Relaxed structures: MgTaIr2

Films of MgTaIr2 with (110) faces were cut to different thicknesses. Each has the bulk's composition, and bare surfaces. The in-plane lattice was held at the bulk's, and all atoms relaxed.

MgTaIr2 (P4/mmm), relaxed in r2SCAN (VASP):
{"group": "P4/mmm", "cell": {"a": 3.016, "c": 6.875}, "sites": [["Ir", "2h", 0.5, 0.5, 0.2551], ["Mg", "1a", 0, 0, 0], ["Ta", "1b", 0, 0, 0.5]]}

MgTaIr2 (P4/mmm), relaxed in PBEsol (Quantum ESPRESSO):
{"group": "P4/mmm", "cell": {"a": 2.989, "c": 6.892}, "sites": [["Ir", "2h", 0.5, 0.5, 0.2554], ["Mg", "1a", 0, 0, 0], ["Ta", "1b", 0, 0, 0.5]]}

The (110) surface of MgTaIr2 (P4/mmm), 4.2 Å film, relaxed in r2SCAN (VASP):
8
Lattice="6.8745 0 0 0 4.2645 0 0 0 15.1161" pbc="T T F"
Mg 0 2.132 6.433
Ta 3.437 2.132 6.426
Ir 1.938 0 6.579
Ir 4.936 0 6.579
Ir 1.938 2.132 8.537
Ir 4.936 2.132 8.537
Mg 0 0 8.684
Ta 3.437 0 8.69

The (110) surface of MgTaIr2 (P4/mmm), 4.2 Å film, relaxed in PBEsol (Quantum ESPRESSO):
8
Lattice="6.8915 0 0 0 4.2276 0 0 0 15.1161" pbc="T T F"
Mg 0 2.114 6.417
Ta 3.446 2.114 6.432
Ir 1.937 0 6.599
Ir 4.955 0 6.599
Ir 1.937 2.114 8.517
Ir 4.955 2.114 8.517
Mg 0 0 8.699
Ta 3.446 0 8.685

The (110) surface of MgTaIr2 (P4/mmm), 6.3 Å film, relaxed in r2SCAN (VASP):
12
Lattice="6.8745 0 0 0 4.2645 0 0 0 17.2323" pbc="T T F"
Mg 0 2.132 6.229
Ta 3.437 2.132 6.404
Ir 1.906 0 6.538
Ir 4.969 0 6.538
Mg 0 0 8.616
Ta 3.437 0 8.616
Ir 1.82 2.132 8.616
Ir 5.054 2.132 8.616
Ir 1.906 0 10.695
Ir 4.969 0 10.695
Ta 3.437 2.132 10.829
Mg 0 2.132 11.003

The (110) surface of MgTaIr2 (P4/mmm), 6.3 Å film, relaxed in PBEsol (Quantum ESPRESSO):
12
Lattice="6.8915 0 0 0 4.2276 0 0 0 17.2323" pbc="T T F"
Mg 0 2.114 6.222
Ta 3.446 2.114 6.431
Ir 1.905 0 6.563
Ir 4.987 0 6.563
Mg 0 0 8.616
Ta 3.446 0 8.616
Ir 1.825 2.114 8.616
Ir 5.066 2.114 8.616
Ir 1.905 0 10.67
Ir 4.987 0 10.67
Ta 3.446 2.114 10.801
Mg 0 2.114 11.01

The (110) surface of MgTaIr2 (P4/mmm), 8.5 Å film, relaxed in r2SCAN (VASP):
16
Lattice="6.8745 0 0 0 4.2645 0 0 0 19.3485" pbc="T T F"
Mg 0 2.132 6.2
Ta 3.437 2.132 6.333
Ir 1.905 0 6.518
Ir 4.97 0 6.518
Mg 0 0 8.536
Ta 3.437 0 8.559
Ir 1.824 2.132 8.586
Ir 5.051 2.132 8.586
Ir 1.824 0 10.762
Ir 5.051 0 10.762
Mg 0 2.132 10.813
Ta 3.437 2.132 10.789
Ir 1.905 2.132 12.831
Ir 4.97 2.132 12.831
Ta 3.437 0 13.015
Mg 0 0 13.148

The (110) surface of MgTaIr2 (P4/mmm), 8.5 Å film, relaxed in PBEsol (Quantum ESPRESSO):
16
Lattice="6.8915 0 0 0 4.2276 0 0 0 19.3485" pbc="T T F"
Mg 0 2.114 6.199
Ta 3.446 2.114 6.37
Ir 1.905 0 6.548
Ir 4.986 0 6.548
Mg 0 0 8.544
Ta 3.446 0 8.572
Ir 1.832 2.114 8.598
Ir 5.06 2.114 8.598
Ir 1.832 0 10.751
Ir 5.06 0 10.751
Mg 0 2.114 10.805
Ta 3.446 2.114 10.777
Ir 1.905 2.114 12.801
Ir 4.986 2.114 12.801
Ta 3.446 0 12.979
Mg 0 0 13.149
